Relaxed structures: Ta2NbGa2

Films of Ta2NbGa2 with (100) faces were cut to different thicknesses. Each has the bulk's composition, and bare surfaces. Indices refer to the conventional cell of the ordered crystal (P4/mbm). The in-plane lattice was held at the bulk's, and all atoms relaxed.

Ta2NbGa2 (P4/mbm), relaxed in r2SCAN+SOC:
{"group": "P4/mbm", "cell": {"a": 6.873, "c": 3.5}, "sites": [["Ga", "4h", 0.1256, 0.3744, 0.5], ["Nb", "2b", 0, 0, 0.5], ["Ta", "4g", 0.1754, 0.6754, 0]]}

The (100) surface of Ta2NbGa2 (P4/mbm), 3.4 Å film, relaxed in r2SCAN:
5
Lattice="6.8727 0 0 0 3.5012 0 0 0 15.3987" pbc="T T F"
Ga 0.608 1.751 6.448
Ta 5.457 0 7.08
Nb 3.436 1.751 7.699
Ta 1.416 0 8.319
Ga 6.265 1.751 8.95

The (100) surface of Ta2NbGa2 (P4/mbm), 3.4 Å film, relaxed in PBEsol:
5
Lattice="6.838 0 0 0 3.4796 0 0 0 15.3987" pbc="T T F"
Ga 0.621 1.74 6.457
Ta 5.408 0 7.078
Nb 3.419 1.74 7.699
Ta 1.43 0 8.321
Ga 6.217 1.74 8.942

The (100) surface of Ta2NbGa2 (P4/mbm), 6.8 Å film, relaxed in r2SCAN:
10
Lattice="6.8727 0 0 0 3.5012 0 0 0 18.8177" pbc="T T F"
Ga 0.783 1.751 6.612
Ta 5.514 0 6.768
Nb 3.522 1.751 7.67
Ga 6.079 1.751 8.643
Ta 1.284 0 8.769
Ta 4.72 0 10.049
Ga 2.643 1.751 10.175
Nb 0.086 1.751 11.147
Ta 2.077 0 12.049
Ga 4.22 1.751 12.205

The (100) surface of Ta2NbGa2 (P4/mbm), 6.8 Å film, relaxed in PBEsol:
10
Lattice="6.838 0 0 0 3.4796 0 0 0 18.8177" pbc="T T F"
Ga 0.787 1.74 6.598
Ta 5.456 0 6.782
Nb 3.499 1.74 7.692
Ga 6.061 1.74 8.636
Ta 1.293 0 8.775
Ta 4.712 0 10.043
Ga 2.642 1.74 10.182
Nb 0.08 1.74 11.125
Ta 2.037 0 12.035
Ga 4.206 1.74 12.22

The (100) surface of Ta2NbGa2 (P4/mbm), 10.3 Å film, relaxed in r2SCAN:
15
Lattice="6.8727 0 0 0 3.5012 0 0 0 22.2366" pbc="T T F"
Ga 0.724 1.751 6.592
Ta 5.416 0 6.731
Nb 3.444 1.751 7.659
Ga 6.033 1.751 8.586
Ta 1.225 0 8.785
Ta 4.664 0 9.959
Ga 2.572 1.751 10.218
Nb 0 1.751 11.118
Ga 4.301 1.751 12.018
Ta 2.209 0 12.278
Ta 5.648 0 13.452
Ga 0.84 1.751 13.65
Nb 3.429 1.751 14.578
Ta 1.457 0 15.505
Ga 6.148 1.751 15.644

The (100) surface of Ta2NbGa2 (P4/mbm), 10.3 Å film, relaxed in PBEsol:
15
Lattice="6.838 0 0 0 3.4796 0 0 0 22.2366" pbc="T T F"
Ga 0.718 1.74 6.585
Ta 5.347 0 6.758
Nb 3.413 1.74 7.688
Ga 6.01 1.74 8.595
Ta 1.23 0 8.789
Ta 4.645 0 9.963
Ga 2.555 1.74 10.227
Nb 0 1.74 11.118
Ga 4.283 1.74 12.01
Ta 2.193 0 12.274
Ta 5.608 0 13.447
Ga 0.828 1.74 13.642
Nb 3.425 1.74 14.549
Ta 1.491 0 15.478
Ga 6.12 1.74 15.651

The (100) surface of Ta2NbGa2 (P4/mbm), 13.7 Å film, relaxed in r2SCAN:
20
Lattice="6.8727 0 0 0 3.5012 0 0 0 25.6556" pbc="T T F"
Ga 0.76 1.751 6.58
Ta 5.453 0 6.718
Nb 3.48 1.751 7.65
Ga 6.072 1.751 8.572
Ta 1.257 0 8.787
Ta 4.698 0 9.931
Ga 2.601 1.751 10.211
Nb 0.033 1.751 11.107
Ga 4.325 1.751 11.979
Ta 2.249 0 12.281
Ta 5.685 0 13.375
Ga 0.888 1.751 13.677
Nb 3.469 1.751 14.549
Ga 6.037 1.751 15.445
Ta 1.262 0 15.725
Ta 4.693 0 16.869
Ga 2.635 1.751 17.083
Nb 0.043 1.751 18.006
Ta 2.017 0 18.937
Ga 4.197 1.751 19.076

The (100) surface of Ta2NbGa2 (P4/mbm), 13.7 Å film, relaxed in PBEsol:
20
Lattice="6.838 0 0 0 3.4796 0 0 0 25.6556" pbc="T T F"
Ga 0.756 1.74 6.581
Ta 5.389 0 6.752
Nb 3.451 1.74 7.686
Ga 6.051 1.74 8.589
Ta 1.265 0 8.797
Ta 4.682 0 9.946
Ga 2.589 1.74 10.226
Nb 0.037 1.74 11.113
Ga 4.309 1.74 11.987
Ta 2.241 0 12.284
Ta 5.66 0 13.372
Ga 0.89 1.74 13.669
Nb 3.456 1.74 14.543
Ga 6.008 1.74 15.429
Ta 1.263 0 15.71
Ta 4.684 0 16.858
Ga 2.632 1.74 17.067
Nb 0.032 1.74 17.97
Ta 1.97 0 18.903
Ga 4.175 1.74 19.075

The (100) surface of Ta2NbGa2 (P4/mbm), 13.7 Å film, relaxed in r2SCAN+SOC:
20
Lattice="6.8731 0 0 0 3.4996 0 0 0 25.6556" pbc="T T F"
Ga 0.763 1.75 6.583
Ta 5.459 0 6.719
Nb 3.48 1.75 7.649
Ga 6.071 1.75 8.575
Ta 1.254 0 8.789
Ta 4.695 0 9.93
Ga 2.6 1.75 10.21
Nb 0.033 1.75 11.108
Ga 4.325 1.75 11.978
Ta 2.249 0 12.282
Ta 5.686 0 13.374
Ga 0.889 1.75 13.678
Nb 3.47 1.75 14.548
Ga 6.036 1.75 15.445
Ta 1.258 0 15.726
Ta 4.69 0 16.867
Ga 2.634 1.75 17.081
Nb 0.043 1.75 18.007
Ta 2.023 0 18.936
Ga 4.2 1.75 19.073
